Relaxed structures: In6P3As2Sb

One point defect at a time was put into In6P3As2Sb: Sb-on-P antisite (site 3 of 3); P-on-As antisite (site 1 of 2); In vacancy (site 6 of 6). The perfect cell has 36 atoms. Its lattice was held, and the atoms relaxed.

In6P3As2Sb (P1), relaxed in r2SCAN+D4:
36
Lattice="4.0638 -3.025 8.1245 -2.717 6.0501 8.1413 -6.7808 -9.0751 0.0167" pbc="T T T"
As -2.719 -4.026 1.328
In -0.62 0.566 1.932
P -5.412 -7.059 2.689
In -3.522 -2.609 3.39
Sb -1.359 -1.019 4.071
In -5.976 -5.635 4.768
In 0.805 -2.61 4.751
P -4.086 -10.084 5.469
P -4.086 -4.034 5.469
In -2.097 -5.483 6.21
In -2.097 0.567 6.21
As -6.779 -7.051 6.831
As 0.002 -4.026 6.814
As -6.779 -1.001 6.831
In -4.722 -8.547 7.454
In -4.722 -2.497 7.454
P -2.717 -7.057 8.141
P -2.717 -1.007 8.141
P -2.717 5.043 8.141
In -0.712 -8.547 8.829
In -0.712 -2.496 8.829
In -0.712 3.554 8.829
As -5.436 -4.026 9.469
As 1.345 -1.001 9.453
In -3.337 -5.484 10.073
In -3.337 0.566 10.073
P -1.348 -4.034 10.813
P -1.348 2.016 10.813
In -6.239 -2.609 11.531
In 0.542 0.416 11.514
Sb -4.076 -7.069 12.212
Sb -4.076 -1.019 12.212
In -1.912 -2.61 12.893
P -0.023 -1.009 13.593
In -4.814 -5.483 14.351
In -0.658 0.528 15.578

A neutral Sb-on-P antisite (site 3 of 3) in In6P3As2Sb (P1), 36-atom cell, relaxed in r2SCAN:
36
Lattice="4.0829 -3.0359 8.1567 -2.7201 6.0712 8.1684 -6.8024 -9.1067 0.012" pbc="T T T"
As -2.781 -4.036 1.31
In -0.593 0.54 1.916
P -5.423 -7.089 2.658
In -3.521 -2.623 3.403
Sb -1.387 -0.986 4.092
In -5.953 -5.662 4.738
In 0.757 -2.515 4.941
P -4.104 -10.066 5.52
P -4.078 -4.063 5.469
In -2.091 -5.497 6.227
In -2.101 0.569 6.262
As -6.776 -7.075 6.791
As -6.799 -1.013 6.847
As -0.012 -4.046 6.913
In -4.72 -2.51 7.438
In -4.728 -8.541 7.512
P -2.718 -1.054 8.147
P -2.72 5.085 8.114
P -2.727 -7.057 8.171
In -7.453 -5.434 8.714
In -0.739 -8.573 8.831
In -0.719 -2.517 8.923
As -5.413 -3.997 9.484
As 1.389 -1.046 9.475
In -3.344 -5.496 10.11
In -3.496 0.46 10.05
P -1.35 -4.06 10.891
Sb -1.344 2.027 10.856
In -6.276 -2.627 11.567
In 0.696 0.291 11.616
Sb -4.036 -7.092 12.264
Sb -4.107 -1.058 12.272
In -1.914 -2.62 12.953
P -0.011 -1.043 13.691
In -4.838 -5.471 14.365
In -0.644 0.536 15.637

A neutral Sb-on-P antisite (site 3 of 3) in In6P3As2Sb (P1), 36-atom cell, relaxed in PBEsol:
36
Lattice="4.0579 -3.0233 8.1099 -2.7228 6.0461 8.1313 -6.7766 -9.0663 0.0208" pbc="T T T"
As -2.77 -4.015 1.307
In -0.59 0.538 1.904
P -5.405 -7.057 2.649
In -3.515 -2.613 3.394
Sb -1.389 -0.978 4.072
In -5.935 -5.638 4.717
In 0.747 -2.504 4.915
P -4.072 -4.046 5.448
P -4.097 -10.02 5.498
In -2.093 -5.473 6.2
In -2.106 0.567 6.236
As -6.762 -7.042 6.762
As -6.786 -1.007 6.821
As -0.021 -4.028 6.88
In -4.712 -2.499 7.403
In -4.72 -8.501 7.48
P -2.727 -7.026 8.133
P -2.717 -1.051 8.11
P -2.721 5.063 8.076
In -7.435 -5.404 8.677
In -0.748 -8.534 8.786
In -0.731 -2.506 8.883
As -5.403 -3.975 9.447
As 1.372 -1.041 9.425
In -3.496 0.456 10.001
In -3.342 -5.472 10.063
P -1.358 -4.045 10.839
Sb -1.352 2.02 10.801
In -6.274 -2.613 11.521
In 0.677 0.286 11.561
Sb -4.038 -7.059 12.209
Sb -4.108 -1.052 12.217
In -1.922 -2.611 12.887
P -0.033 -1.039 13.623
In -4.844 -5.444 14.3
In -0.659 0.536 15.557

A neutral Sb-on-P antisite (site 3 of 3) in In6P3As2Sb (P1), 36-atom cell, relaxed in r2SCAN+D4:
36
Lattice="4.0638 -3.025 8.1245 -2.717 6.0501 8.1413 -6.7808 -9.0751 0.0167" pbc="T T T"
As -2.774 -4.021 1.306
In -0.592 0.537 1.909
P -5.407 -7.064 2.65
In -3.513 -2.615 3.393
Sb -1.386 -0.983 4.078
In -5.935 -5.644 4.724
In 0.75 -2.508 4.925
P -4.096 -10.029 5.504
P -4.069 -4.048 5.453
In -2.088 -5.478 6.206
In -2.098 0.567 6.242
As -6.759 -7.05 6.77
As -6.783 -1.01 6.828
As -0.017 -4.031 6.891
In -4.71 -2.502 7.413
In -4.719 -8.51 7.489
P -2.725 -7.031 8.144
P -2.714 -1.05 8.12
P -2.717 5.068 8.086
In -7.435 -5.414 8.687
In -0.744 -8.542 8.799
In -0.725 -2.507 8.893
As 1.378 -1.042 9.438
As -5.402 -3.982 9.453
In -3.493 0.458 10.017
In -3.341 -5.476 10.077
Sb -1.347 2.021 10.817
P -1.353 -4.046 10.854
In -6.266 -2.619 11.53
In 0.685 0.288 11.574
Sb -4.032 -7.067 12.223
Sb -4.103 -1.055 12.232
In -1.916 -2.612 12.908
P -0.022 -1.039 13.643
In -4.833 -5.451 14.316
In -0.652 0.535 15.581

A neutral P-on-As antisite (site 1 of 2) in In6P3As2Sb (P1), 36-atom cell, relaxed in r2SCAN:
36
Lattice="4.0829 -3.0359 8.1567 -2.7201 6.0712 8.1684 -6.8024 -9.1067 0.012" pbc="T T T"
As -2.724 -4.036 1.321
In -0.618 0.565 1.944
P -5.426 -7.083 2.699
In -3.529 -2.619 3.397
Sb -1.36 -1.025 4.096
In -5.98 -5.652 4.792
In 0.784 -2.646 4.821
P -4.108 -10.134 5.493
P -4.074 -4.05 5.491
In -2.044 -5.468 6.241
In -2.108 0.58 6.232
P 0.011 -4.042 6.84
As -6.794 -1.003 6.838
As 0.006 2.033 6.85
In -4.722 -8.572 7.478
In -4.733 -2.505 7.476
P -2.706 -7.068 8.159
P -2.708 -1.022 8.161
P -2.738 5.06 8.165
In -0.686 -2.537 8.81
In -0.704 -8.578 8.857
In -0.723 3.567 8.873
As -5.453 -4.038 9.503
As 1.356 -1.015 9.479
In -3.342 -5.504 10.105
In -3.336 0.561 10.099
P -1.338 -4.049 10.831
P -1.355 2.024 10.874
In 0.549 0.414 11.548
In -6.257 -2.622 11.579
Sb -4.075 -7.101 12.251
Sb -4.085 -1.014 12.257
In -1.909 -2.614 12.919
P -0.026 -1.001 13.644
In -4.819 -5.506 14.397
In -0.696 0.559 15.621

A neutral P-on-As antisite (site 1 of 2) in In6P3As2Sb (P1), 36-atom cell, relaxed in PBEsol:
36
Lattice="4.0579 -3.0233 8.1099 -2.7228 6.0461 8.1313 -6.7766 -9.0663 0.0208" pbc="T T T"
As -2.712 -4.019 1.32
In -0.615 0.564 1.932
P -5.408 -7.051 2.691
In -3.525 -2.608 3.387
Sb -1.361 -1.019 4.078
In -5.96 -5.628 4.774
In 0.776 -2.638 4.795
P -4.101 -10.091 5.471
P -4.066 -4.032 5.47
In -2.045 -5.441 6.215
In -2.114 0.581 6.205
P 0.002 -4.024 6.804
As -6.78 -0.996 6.811
As -0.005 2.025 6.815
In -4.711 -8.533 7.445
In -4.724 -2.493 7.443
P -2.705 -7.038 8.121
P -2.708 -1.019 8.122
P -2.741 5.037 8.127
In -0.714 -8.539 8.815
In -0.696 -2.526 8.765
In -0.737 3.554 8.832
As 1.34 -1.009 9.432
As -5.445 -4.019 9.465
In -3.334 0.558 10.05
In -3.34 -5.478 10.056
P -1.345 -4.031 10.775
P -1.365 2.016 10.822
In -6.255 -2.611 11.533
In 0.528 0.412 11.493
Sb -4.075 -7.069 12.195
Sb -4.088 -1.009 12.202
In -1.916 -2.604 12.851
P -0.046 -0.995 13.577
In -4.825 -5.48 14.333
In -0.716 0.559 15.542

A neutral P-on-As antisite (site 1 of 2) in In6P3As2Sb (P1), 36-atom cell, relaxed in r2SCAN+D4:
36
Lattice="4.0638 -3.025 8.1245 -2.717 6.0501 8.1413 -6.7808 -9.0751 0.0167" pbc="T T T"
As -2.716 -4.022 1.318
In -0.617 0.563 1.937
P -5.411 -7.058 2.692
In -3.521 -2.611 3.387
Sb -1.359 -1.021 4.082
In -5.964 -5.634 4.78
In 0.779 -2.638 4.803
P -4.099 -10.098 5.477
P -4.065 -4.036 5.475
In -2.042 -5.449 6.221
In -2.106 0.579 6.211
As -6.78 -7.049 6.843
P 0.006 -4.027 6.816
As -6.778 -0.999 6.819
In -4.712 -8.541 7.455
In -4.723 -2.496 7.452
P -2.703 -7.044 8.132
P -2.705 -1.018 8.134
P -2.735 5.042 8.137
In -0.709 -8.548 8.826
In -0.69 -2.528 8.779
In -0.727 3.555 8.843
As 1.345 -1.011 9.444
As -5.442 -4.023 9.473
In -3.339 -5.484 10.071
In -3.332 0.559 10.064
P -1.341 -4.035 10.792
P -1.358 2.017 10.836
In -6.246 -2.614 11.543
In 0.539 0.411 11.507
Sb -4.071 -7.076 12.21
Sb -4.081 -1.011 12.216
In -1.911 -2.606 12.873
P -0.036 -0.996 13.596
In -4.814 -5.487 14.349
In -0.705 0.558 15.566

A neutral In vacancy (site 6 of 6) in In6P3As2Sb (P1), 36-atom cell, relaxed in r2SCAN:
35
Lattice="4.0829 -3.0359 8.1567 -2.7201 6.0712 8.1684 -6.8024 -9.1067 0.012" pbc="T T T"
In -4.782 -5.598 0.771
As -2.631 -4.145 1.45
In -0.585 0.53 2.051
P -5.385 -7.093 2.802
In -3.544 -2.659 3.493
In -3.293 -8.319 3.854
Sb -1.37 -1.05 4.217
In -6.062 -5.612 4.816
In 0.78 -2.723 4.858
P -4.129 -10.159 5.559
P -4.087 -4.121 5.552
In -2.278 -6.054 5.871
In -2.104 0.636 6.328
As -0.154 -4.364 6.735
As -6.763 -7.026 6.958
In -4.77 -2.527 7.541
In -4.769 -8.673 7.586
P -2.737 -7.167 8.198
P -2.743 5.045 8.239
P -2.708 -1.008 8.255
In -0.742 -2.714 8.79
In -7.479 -5.451 8.978
As 1.302 -1.166 9.528
As -5.452 -3.84 9.764
In -3.39 -5.495 10.07
Sb -3.312 0.237 10.473
P -1.38 -4.105 10.875
P -1.38 1.939 10.86
In 0.536 0.322 11.585
Sb -4.161 -7.082 12.249
In -2.136 -2.461 12.803
P -0.082 -1.058 13.673
In -4.841 -5.51 14.467
As -2.731 -3.995 14.959
In -0.654 0.469 15.682

A neutral In vacancy (site 6 of 6) in In6P3As2Sb (P1), 36-atom cell, relaxed in PBEsol:
35
Lattice="4.0579 -3.0233 8.1099 -2.7228 6.0461 8.1313 -6.7766 -9.0663 0.0208" pbc="T T T"
In -4.763 -5.57 0.776
As -2.617 -4.135 1.458
In -0.583 0.526 2.047
P -5.36 -7.066 2.796
In -3.541 -2.647 3.483
In -3.265 -8.28 3.827
Sb -1.374 -1.046 4.208
In -6.042 -5.587 4.796
In 0.779 -2.712 4.833
P -4.114 -10.105 5.527
P -4.072 -4.108 5.532
In -2.255 -6.022 5.828
In -2.116 0.633 6.309
As -0.162 -4.348 6.703
As -6.749 -6.992 6.931
In -4.755 -8.632 7.548
In -4.761 -2.515 7.503
P -2.73 -7.131 8.147
P -2.718 -1.007 8.225
P -2.748 5.025 8.202
In -0.761 -2.698 8.745
In -7.473 -5.431 8.948
As 1.286 -1.161 9.474
As -5.451 -3.82 9.721
In -3.39 -5.467 10.009
Sb -3.324 0.214 10.46
P -1.396 -4.08 10.826
P -1.395 1.93 10.816
In 0.514 0.322 11.524
Sb -4.159 -7.047 12.185
In -2.16 -2.44 12.734
P -0.112 -1.053 13.601
In -4.844 -5.484 14.399
As -2.743 -3.969 14.88
In -0.67 0.463 15.61

A neutral In vacancy (site 6 of 6) in In6P3As2Sb (P1), 36-atom cell, relaxed in r2SCAN+D4:
35
Lattice="4.0638 -3.025 8.1245 -2.717 6.0501 8.1413 -6.7808 -9.0751 0.0167" pbc="T T T"
In -4.765 -5.578 0.772
As -2.621 -4.132 1.452
In -0.582 0.528 2.048
P -5.364 -7.071 2.797
In -3.537 -2.649 3.485
In -3.271 -8.285 3.845
Sb -1.369 -1.045 4.208
In -6.046 -5.592 4.802
In 0.776 -2.716 4.839
P -4.119 -10.122 5.538
P -4.074 -4.109 5.538
In -2.268 -6.039 5.843
In -2.105 0.636 6.312
As -0.161 -4.354 6.707
As -6.747 -6.998 6.94
In -4.761 -2.516 7.514
In -4.76 -8.644 7.561
P -2.733 -7.142 8.167
P -2.707 -1.004 8.232
P -2.741 5.027 8.212
In -0.748 -2.709 8.755
In -7.462 -5.43 8.956
As 1.29 -1.165 9.491
As -5.442 -3.82 9.735
In -3.387 -5.474 10.03
Sb -3.311 0.226 10.451
P -1.386 -4.087 10.839
P -1.385 1.93 10.823
In 0.525 0.317 11.543
Sb -4.158 -7.056 12.205
In -2.159 -2.439 12.748
P -0.099 -1.057 13.623
In -4.834 -5.49 14.419
As -2.732 -3.975 14.901
In -0.662 0.465 15.629
